Relaxed structures: Nb2CoNi3

Films of Nb2CoNi3 with (10-10) faces were cut to different thicknesses. Each has the bulk's composition, and bare surfaces. Indices refer to the conventional cell of the ordered crystal (P63/mmc). The in-plane lattice was held at the bulk's, and all atoms relaxed.

The (10-10) surface of Nb2CoNi3 (P63/mmc), 4.1 Å film, spin-polarized, relaxed in PBEsol:
12
Lattice="4.7182 0 0 0 7.7524 0 0 0 15.742" pbc="T T F"
Ni 2.359 1.938 6.488
Nb 0 0.446 6.724
Nb 0 3.43 6.724
Ni 1.162 5.814 7.234
Ni 3.556 5.814 7.234
Co 2.359 0 7.871
Co 2.359 3.876 7.871
Ni 1.162 1.938 8.508
Ni 3.556 1.938 8.508
Nb 0 4.322 9.018
Nb 0 7.306 9.018
Ni 2.359 5.814 9.254

The (10-10) surface of Nb2CoNi3 (P63/mmc), 4.1 Å film, spin-polarized, relaxed in r2SCAN (doubtful):
12
Lattice="4.7554 0 0 0 7.8321 0 0 0 15.742" pbc="T T F"
Ni 2.378 1.958 6.428
Nb 0 0.403 6.725
Nb 0 3.513 6.725
Ni 1.175 5.874 7.274
Ni 3.58 5.874 7.274
Co 2.378 0 7.871
Co 2.378 3.916 7.871
Ni 1.175 1.958 8.468
Ni 3.58 1.958 8.468
Nb 0 4.319 9.017
Nb 0 7.429 9.017
Ni 2.378 5.874 9.314

The (10-10) surface of Nb2CoNi3 (P63/mmc), 8.2 Å film, spin-polarized, relaxed in PBEsol:
24
Lattice="4.7182 0 0 0 7.7524 0 0 0 19.8279" pbc="T T F"
Ni 2.359 1.938 6.448
Nb 0 0.421 6.73
Nb 0 3.455 6.73
Ni 1.135 5.814 7.272
Ni 3.583 5.814 7.272
Co 2.359 0.002 7.811
Co 2.359 3.874 7.811
Ni 1.173 1.938 8.495
Ni 3.545 1.938 8.495
Nb 0 4.354 9.287
Ni 2.359 5.814 9.284
Nb 0 7.274 9.287
Nb 2.359 0.478 10.54
Ni 0 1.938 10.544
Nb 2.359 3.398 10.54
Ni 1.186 5.814 11.333
Ni 3.532 5.814 11.333
Co 0 3.878 12.017
Co 0 7.75 12.017
Ni 1.224 1.938 12.556
Ni 3.495 1.938 12.556
Nb 2.359 4.297 13.098
Nb 2.359 7.331 13.098
Ni 0 5.814 13.38

The (10-10) surface of Nb2CoNi3 (P63/mmc), 8.2 Å film, spin-polarized, relaxed in r2SCAN (doubtful):
24
Lattice="4.7554 0 0 0 7.8321 0 0 0 19.8279" pbc="T T F"
Ni 2.378 1.958 6.423
Nb 0 0.514 6.631
Nb 0 3.402 6.631
Ni 1.145 5.874 7.198
Ni 3.611 5.874 7.198
Co 2.378 3.932 7.728
Co 2.378 7.816 7.728
Ni 1.186 1.958 8.526
Ni 3.569 1.958 8.526
Nb 0 4.393 9.218
Ni 2.378 5.874 9.226
Nb 0 7.356 9.218
Nb 2.378 0.477 10.609
Ni 0 1.958 10.602
Nb 2.378 3.44 10.609
Ni 1.191 5.874 11.302
Ni 3.564 5.874 11.302
Co 0 0.016 12.1
Co 0 3.9 12.1
Ni 1.233 1.958 12.63
Ni 3.522 1.958 12.63
Nb 2.378 4.43 13.197
Nb 2.378 7.318 13.197
Ni 0 5.874 13.405

The (10-10) surface of Nb2CoNi3 (P63/mmc), 12.3 Å film, spin-polarized, relaxed in PBEsol:
36
Lattice="4.7182 0 0 0 7.7524 0 0 0 23.9137" pbc="T T F"
Ni 2.359 1.938 6.457
Nb 0 0.431 6.737
Nb 0 3.446 6.737
Ni 1.137 5.814 7.252
Ni 3.581 5.814 7.252
Co 2.359 0.002 7.807
Co 2.359 3.874 7.807
Ni 1.18 1.938 8.517
Ni 3.539 1.938 8.517
Nb 0 4.351 9.269
Ni 2.359 5.814 9.262
Nb 0 7.277 9.269
Nb 2.359 0.443 10.589
Ni 0 1.938 10.552
Nb 2.359 3.433 10.589
Ni 1.193 5.814 11.31
Ni 3.525 5.814 11.31
Co 0 0 11.957
Co 0 3.876 11.957
Ni 1.193 1.938 12.604
Ni 3.525 1.938 12.604
Nb 2.359 4.32 13.324
Nb 2.359 7.309 13.324
Ni 0 5.814 13.361
Nb 0 0.475 14.645
Nb 0 3.401 14.645
Ni 2.359 1.938 14.651
Ni 1.18 5.814 15.396
Ni 3.539 5.814 15.396
Co 2.359 3.878 16.106
Co 2.359 7.751 16.106
Ni 1.137 1.938 16.662
Ni 3.581 1.938 16.662
Nb 0 4.307 17.177
Nb 0 7.322 17.177
Ni 2.359 5.814 17.456

The (10-10) surface of Nb2CoNi3 (P63/mmc), 12.3 Å film, spin-polarized, relaxed in r2SCAN (doubtful):
36
Lattice="4.7554 0 0 0 7.8321 0 0 0 23.9137" pbc="T T F"
Ni 2.378 1.958 6.398
Nb 0 0.505 6.62
Nb 0 3.411 6.62
Ni 1.143 5.874 7.179
Ni 3.612 5.874 7.179
Co 2.378 3.933 7.721
Co 2.378 7.815 7.721
Ni 1.19 1.958 8.495
Ni 3.565 1.958 8.495
Nb 0 4.385 9.211
Ni 2.378 5.874 9.2
Nb 0 7.363 9.211
Nb 2.378 0.493 10.602
Ni 0 1.958 10.557
Nb 2.378 3.423 10.602
Ni 1.204 5.874 11.261
Ni 3.551 5.874 11.261
Co 0 0 11.957
Co 0 3.916 11.957
Ni 1.204 1.958 12.652
Ni 3.551 1.958 12.652
Nb 2.378 4.409 13.312
Nb 2.378 7.339 13.312
Ni 0 5.874 13.356
Nb 0 0.469 14.703
Ni 2.378 1.958 14.714
Nb 0 3.447 14.703
Ni 1.19 5.874 15.418
Ni 3.565 5.874 15.418
Co 2.378 0.017 16.193
Co 2.378 3.899 16.193
Ni 1.143 1.958 16.735
Ni 3.612 1.958 16.735
Nb 0 4.421 17.294
Nb 0 7.327 17.294
Ni 2.378 5.874 17.515
